Relaxed structures: Zr5C2N3

One point defect at a time was put into Zr5C2N3: C vacancy; N vacancy (site 1 of 2); N vacancy (site 2 of 2). The perfect cell has 50 atoms. Its lattice was held, and the atoms relaxed.

Zr5C2N3 (I4/mmm), relaxed in r2SCAN:
{"group": "I4/mmm", "cell": {"a": 3.279, "c": 23.207}, "sites": [["C", "4e", 0, 0, 0.1983], ["N", "2a", 0, 0, 0], ["N", "4e", 0, 0, 0.4016], ["Zr", "2b", 0, 0, 0.5], ["Zr", "4e", 0, 0, 0.1006], ["Zr", "4e", 0, 0, 0.2999]]}

Zr5C2N3 (I4/mmm), relaxed in r2SCAN+rVV10:
{"group": "I4/mmm", "cell": {"a": 3.273, "c": 23.163}, "sites": [["C", "4e", 0, 0, 0.1983], ["N", "2a", 0, 0, 0], ["N", "4e", 0, 0, 0.4016], ["Zr", "2b", 0, 0, 0.5], ["Zr", "4e", 0, 0, 0.1005], ["Zr", "4e", 0, 0, 0.3]]}

A neutral C vacancy in Zr5C2N3 (I4/mmm), 50-atom cell, relaxed in r2SCAN:
{"group": "I4", "cell": {"a": 7.332, "c": 23.207}, "sites": [["C", "2a", 0, 0, 0.4022], ["C", "8c", 0.0977, 0.6986, 0.2987], ["C", "8c", 0.0994, 0.7008, 0.9013], ["N", "2a", 0, 0, 0.0009], ["N", "2a", 0, 0, 0.1973], ["N", "2a", 0, 0, 0.5993], ["N", "8c", 0.1, 0.699, 0.6984], ["N", "8c", 0.1005, 0.7008, 0.1001], ["N", "8c", 0.101, 0.6998, 0.502], ["Zr", "2a", 0, 0, 0.099], ["Zr", "2a", 0, 0, 0.3003], ["Zr", "2a", 0, 0, 0.4997], ["Zr", "2a", 0, 0, 0.6961], ["Zr", "2a", 0, 0, 0.9046], ["Zr", "8c", 0.1, 0.7004, 0.6009], ["Zr", "8c", 0.1005, 0.6995, 0.3996], ["Zr", "8c", 0.1008, 0.699, 0.2009], ["Zr", "8c", 0.1016, 0.6982, 0.9991], ["Zr", "8c", 0.1052, 0.6925, 0.7997]]}

A neutral C vacancy in Zr5C2N3 (I4/mmm), 50-atom cell, relaxed in PBEsol:
{"group": "I4", "cell": {"a": 7.272, "c": 23.026}, "sites": [["C", "2a", 0, 0, 0.402], ["C", "8c", 0.0975, 0.6985, 0.2989], ["C", "8c", 0.0993, 0.7009, 0.901], ["N", "2a", 0, 0, 0.0005], ["N", "2a", 0, 0, 0.1977], ["N", "2a", 0, 0, 0.5996], ["N", "8c", 0.0998, 0.6999, 0.6988], ["N", "8c", 0.1005, 0.7006, 0.1001], ["N", "8c", 0.1008, 0.6999, 0.5017], ["Zr", "2a", 0, 0, 0.099], ["Zr", "2a", 0, 0, 0.2999], ["Zr", "2a", 0, 0, 0.5001], ["Zr", "2a", 0, 0, 0.6958], ["Zr", "2a", 0, 0, 0.9046], ["Zr", "8c", 0.1003, 0.6999, 0.6007], ["Zr", "8c", 0.1006, 0.6995, 0.3999], ["Zr", "8c", 0.1006, 0.6991, 0.2004], ["Zr", "8c", 0.1014, 0.6984, 0.9995], ["Zr", "8c", 0.1051, 0.6927, 0.7995]]}

A neutral C vacancy in Zr5C2N3 (I4/mmm), 50-atom cell, relaxed in r2SCAN+rVV10:
{"group": "I4", "cell": {"a": 7.318, "c": 23.163}, "sites": [["C", "2a", 0, 0, 0.4022], ["C", "8c", 0.0977, 0.6986, 0.2987], ["C", "8c", 0.0994, 0.7008, 0.9013], ["N", "2a", 0, 0, 0.0008], ["N", "2a", 0, 0, 0.1973], ["N", "2a", 0, 0, 0.5993], ["N", "8c", 0.1001, 0.6991, 0.6985], ["N", "8c", 0.1005, 0.7008, 0.1], ["N", "8c", 0.101, 0.6998, 0.502], ["Zr", "2a", 0, 0, 0.099], ["Zr", "2a", 0, 0, 0.3002], ["Zr", "2a", 0, 0, 0.4998], ["Zr", "2a", 0, 0, 0.6962], ["Zr", "2a", 0, 0, 0.9045], ["Zr", "8c", 0.0999, 0.7004, 0.6009], ["Zr", "8c", 0.1005, 0.6995, 0.3996], ["Zr", "8c", 0.1007, 0.699, 0.2008], ["Zr", "8c", 0.1015, 0.6983, 0.9991], ["Zr", "8c", 0.105, 0.6929, 0.7996]]}

A neutral N vacancy (site 1 of 2) in Zr5C2N3 (I4/mmm), 50-atom cell, relaxed in r2SCAN:
{"group": "I4", "cell": {"a": 7.332, "c": 23.207}, "sites": [["C", "2a", 0, 0, 0.4012], ["C", "2a", 0, 0, 0.799], ["C", "8c", 0.0992, 0.7008, 0.9018], ["C", "8c", 0.1001, 0.7003, 0.2979], ["N", "2a", 0, 0, 0.1987], ["N", "2a", 0, 0, 0.6006], ["N", "8c", 0.0978, 0.7005, 0.5014], ["N", "8c", 0.1002, 0.701, 0.6981], ["N", "8c", 0.1006, 0.6975, 0.1007], ["Zr", "2a", 0, 0, 0.1005], ["Zr", "2a", 0, 0, 0.3006], ["Zr", "2a", 0, 0, 0.4992], ["Zr", "2a", 0, 0, 0.701], ["Zr", "2a", 0, 0, 0.8967], ["Zr", "8c", 0.1004, 0.7003, 0.2003], ["Zr", "8c", 0.1011, 0.6989, 0.8003], ["Zr", "8c", 0.1016, 0.6993, 0.4002], ["Zr", "8c", 0.104, 0.6971, 0.5996], ["Zr", "8c", 0.1065, 0.6901, 0.0001]]}

A neutral N vacancy (site 1 of 2) in Zr5C2N3 (I4/mmm), 50-atom cell, relaxed in PBEsol:
{"group": "I4", "cell": {"a": 7.272, "c": 23.026}, "sites": [["C", "2a", 0, 0, 0.401], ["C", "2a", 0, 0, 0.7993], ["C", "8c", 0.0991, 0.7009, 0.9016], ["C", "8c", 0.1001, 0.7003, 0.2982], ["N", "2a", 0, 0, 0.1989], ["N", "2a", 0, 0, 0.6006], ["N", "8c", 0.0987, 0.6997, 0.5012], ["N", "8c", 0.1001, 0.6991, 0.1004], ["N", "8c", 0.1002, 0.7008, 0.6984], ["Zr", "2a", 0, 0, 0.1016], ["Zr", "2a", 0, 0, 0.3001], ["Zr", "2a", 0, 0, 0.4996], ["Zr", "2a", 0, 0, 0.7006], ["Zr", "2a", 0, 0, 0.8969], ["Zr", "8c", 0.1009, 0.6996, 0.1999], ["Zr", "8c", 0.101, 0.699, 0.7999], ["Zr", "8c", 0.1016, 0.6994, 0.4003], ["Zr", "8c", 0.1031, 0.6978, 0.5998], ["Zr", "8c", 0.1071, 0.6893, 0.0003]]}

A neutral N vacancy (site 1 of 2) in Zr5C2N3 (I4/mmm), 50-atom cell, relaxed in r2SCAN+rVV10:
{"group": "I4", "cell": {"a": 7.318, "c": 23.163}, "sites": [["C", "2a", 0, 0, 0.4012], ["C", "2a", 0, 0, 0.799], ["C", "8c", 0.0992, 0.7007, 0.9018], ["C", "8c", 0.1001, 0.7003, 0.2979], ["N", "2a", 0, 0, 0.1987], ["N", "2a", 0, 0, 0.6006], ["N", "8c", 0.0979, 0.7004, 0.5013], ["N", "8c", 0.1002, 0.7009, 0.6981], ["N", "8c", 0.1007, 0.6975, 0.1007], ["Zr", "2a", 0, 0, 0.1004], ["Zr", "2a", 0, 0, 0.3006], ["Zr", "2a", 0, 0, 0.4993], ["Zr", "2a", 0, 0, 0.7009], ["Zr", "2a", 0, 0, 0.8968], ["Zr", "8c", 0.1003, 0.7003, 0.2002], ["Zr", "8c", 0.1011, 0.699, 0.8002], ["Zr", "8c", 0.1015, 0.6993, 0.4003], ["Zr", "8c", 0.1038, 0.6972, 0.5996], ["Zr", "8c", 0.1062, 0.6904, 0.0001]]}

A neutral N vacancy (site 2 of 2) in Zr5C2N3 (I4/mmm), 50-atom cell, relaxed in r2SCAN:
{"group": "I4/m", "cell": {"a": 7.332, "c": 23.207}, "sites": [["C", "4e", 0, 0, 0.198], ["C", "16i", 0.1, 0.7003, 0.3016], ["N", "4e", 0, 0, 0.4014], ["N", "8h", 0.101, 0.7005, 0.5], ["N", "16i", 0.0997, 0.6999, 0.0988], ["Zr", "2b", 0, 0, 0.5], ["Zr", "4e", 0, 0, 0.1026], ["Zr", "4e", 0, 0, 0.2999], ["Zr", "8h", 0.1068, 0.6885, 0], ["Zr", "16i", 0.1009, 0.6992, 0.2], ["Zr", "16i", 0.1022, 0.6984, 0.3996]]}

A neutral N vacancy (site 2 of 2) in Zr5C2N3 (I4/mmm), 50-atom cell, relaxed in PBEsol:
{"group": "I4/m", "cell": {"a": 7.272, "c": 23.026}, "sites": [["C", "4e", 0, 0, 0.1981], ["C", "16i", 0.1, 0.7002, 0.3014], ["N", "4e", 0, 0, 0.401], ["N", "8h", 0.1015, 0.6999, 0.5], ["N", "16i", 0.0996, 0.7004, 0.0989], ["Zr", "2b", 0, 0, 0.5], ["Zr", "4e", 0, 0, 0.1026], ["Zr", "4e", 0, 0, 0.3002], ["Zr", "8h", 0.107, 0.688, 0], ["Zr", "16i", 0.1009, 0.6992, 0.1998], ["Zr", "16i", 0.1022, 0.6986, 0.3999]]}

A neutral N vacancy (site 2 of 2) in Zr5C2N3 (I4/mmm), 50-atom cell, relaxed in r2SCAN+rVV10:
{"group": "I4/m", "cell": {"a": 7.318, "c": 23.163}, "sites": [["C", "4e", 0, 0, 0.198], ["C", "16i", 0.1001, 0.7003, 0.3016], ["N", "4e", 0, 0, 0.4013], ["N", "8h", 0.101, 0.7005, 0.5], ["N", "16i", 0.0998, 0.6999, 0.0988], ["Zr", "2b", 0, 0, 0.5], ["Zr", "4e", 0, 0, 0.1024], ["Zr", "4e", 0, 0, 0.2999], ["Zr", "8h", 0.1064, 0.689, 0], ["Zr", "16i", 0.1008, 0.6993, 0.1999], ["Zr", "16i", 0.102, 0.6985, 0.3996]]}
